Relaxed structures: W2Mo2Te5Se3

In W2Mo2Te5Se3, every Mo atom was replaced by Ti, Nb or Sn. Each began in the structure of W2Mo2Te5Se3, and the atoms and the lattice relaxed within its symmetry.

W2Mo2Te5Se3 (Pm), relaxed in rVV10 (VASP):
{"group": "Pm", "cell": {"a": 6.07, "b": 3.517, "c": 13.983, "beta": 91.17}, "sites": [["Mo", "1a", 0.568, 0, 0.4971], ["Mo", "1b", 0.0689, 0.5, 0.4976], ["Se", "1a", 0.271, 0, 0.1229], ["Se", "1a", 0.8966, 0, 0.3824], ["Se", "1b", 0.4071, 0.5, 0.6128], ["Te", "1a", 0.2619, 0, 0.8688], ["Te", "1a", 0.908, 0, 0.6322], ["Te", "1b", 0.3945, 0.5, 0.3618], ["Te", "1b", 0.7574, 0.5, 0.8739], ["Te", "1b", 0.7725, 0.5, 0.1389], ["W", "1a", 0.9389, 0, 0.0054], ["W", "1b", 0.4258, 0.5, 0.006]]}

W2Mo2Te5Se3 (Pm), relaxed in optB88-vdW (CP2K):
{"group": "Pm", "cell": {"a": 6.08, "b": 3.527, "c": 14.133, "beta": 91.45}, "sites": [["Mo", "1a", 0.5649, 0, 0.497], ["Mo", "1b", 0.0657, 0.5, 0.4975], ["Se", "1a", 0.2756, 0, 0.1202], ["Se", "1a", 0.8921, 0, 0.3841], ["Se", "1b", 0.4052, 0.5, 0.6109], ["Te", "1a", 0.2631, 0, 0.8715], ["Te", "1a", 0.9066, 0, 0.6305], ["Te", "1b", 0.3904, 0.5, 0.3633], ["Te", "1b", 0.7595, 0.5, 0.8769], ["Te", "1b", 0.7767, 0.5, 0.1364], ["W", "1a", 0.9426, 0, 0.0057], ["W", "1b", 0.4281, 0.5, 0.006]]}

W2Ti2Te5Se3 (Pm), relaxed in r2SCAN+rVV10 (our DFT code):
{"group": "Pm", "cell": {"a": 6.125, "b": 3.536, "c": 13.838, "beta": 96.35}, "sites": [["Se", "1a", 0.3479, 0, 0.119], ["Se", "1a", 0.8223, 0, 0.3872], ["Se", "1b", 0.378, 0.5, 0.6092], ["Te", "1a", 0.2862, 0, 0.8706], ["Te", "1a", 0.8837, 0, 0.6338], ["Te", "1b", 0.3159, 0.5, 0.361], ["Te", "1b", 0.7844, 0.5, 0.877], ["Te", "1b", 0.8487, 0.5, 0.1356], ["Ti", "1a", 0.5169, 0, 0.4999], ["Ti", "1b", 0.0172, 0.5, 0.4961], ["W", "1a", 0.9926, 0, 0.0056], ["W", "1b", 0.4769, 0.5, 0.0049]]}

W2Ti2Te5Se3 (Pm), relaxed in optB88-vdW (CP2K):
{"group": "Pm", "cell": {"a": 6.212, "b": 3.595, "c": 13.969, "beta": 95.83}, "sites": [["Se", "1a", 0.3414, 0, 0.1194], ["Se", "1a", 0.8286, 0, 0.3867], ["Se", "1b", 0.3797, 0.5, 0.6091], ["Te", "1a", 0.2848, 0, 0.8703], ["Te", "1a", 0.8847, 0, 0.6327], ["Te", "1b", 0.3231, 0.5, 0.3614], ["Te", "1b", 0.7832, 0.5, 0.877], ["Te", "1b", 0.8424, 0.5, 0.1366], ["Ti", "1a", 0.5207, 0, 0.4998], ["Ti", "1b", 0.0209, 0.5, 0.4955], ["W", "1a", 0.9888, 0, 0.0061], ["W", "1b", 0.4724, 0.5, 0.0054]]}

W2Nb2Te5Se3 (Pm), relaxed in r2SCAN+rVV10 (our DFT code):
{"group": "Pm", "cell": {"a": 6.103, "b": 3.52, "c": 13.734, "beta": 91.4}, "sites": [["Nb", "1a", 0.5573, 0, 0.4979], ["Nb", "1b", 0.0804, 0.5, 0.4976], ["Se", "1a", 0.2721, 0, 0.1198], ["Se", "1a", 0.8941, 0, 0.384], ["Se", "1b", 0.4104, 0.5, 0.6176], ["Te", "1a", 0.2608, 0, 0.8704], ["Te", "1a", 0.9069, 0, 0.6344], ["Te", "1b", 0.3934, 0.5, 0.3552], ["Te", "1b", 0.7567, 0.5, 0.8761], ["Te", "1b", 0.7731, 0.5, 0.1363], ["W", "1a", 0.9398, 0, 0.0052], ["W", "1b", 0.4256, 0.5, 0.0055]]}

W2Nb2Te5Se3 (Pm), relaxed in optB88-vdW (CP2K):
{"group": "Pm", "cell": {"a": 6.198, "b": 3.584, "c": 13.949, "beta": 91.86}, "sites": [["Nb", "1a", 0.5551, 0, 0.4977], ["Nb", "1b", 0.0722, 0.5, 0.4973], ["Se", "1a", 0.2793, 0, 0.1193], ["Se", "1a", 0.888, 0, 0.3834], ["Se", "1b", 0.407, 0.5, 0.6165], ["Te", "1a", 0.2629, 0, 0.8708], ["Te", "1a", 0.9049, 0, 0.6344], ["Te", "1b", 0.3865, 0.5, 0.3562], ["Te", "1b", 0.7596, 0.5, 0.8768], ["Te", "1b", 0.7803, 0.5, 0.1363], ["W", "1a", 0.945, 0, 0.0056], ["W", "1b", 0.4298, 0.5, 0.0056]]}

W2Sn2Te5Se3 (Pm), unstable to distortion according to a learned potential, relaxed in optB88-vdW (CP2K):
{"group": "Pm", "cell": {"a": 6.323, "b": 3.691, "c": 15.315, "beta": 93.14}, "sites": [["Se", "1a", 0.235, 0, 0.894], ["Se", "1a", 0.9525, 0, 0.6857], ["Se", "1b", 0.3941, 0.5, 0.3186], ["Sn", "1a", 0.5208, 0, 0.4337], ["Sn", "1b", 0.0376, 0.5, 0.5697], ["Te", "1a", 0.2634, 0, 0.1161], ["Te", "1a", 0.9593, 0, 0.4032], ["Te", "1b", 0.4895, 0.5, 0.5962], ["Te", "1b", 0.7303, 0.5, 0.8787], ["Te", "1b", 0.7621, 0.5, 0.1122], ["W", "1a", 0.9205, 0, 0.9955], ["W", "1b", 0.4056, 0.5, 0.9964]]}
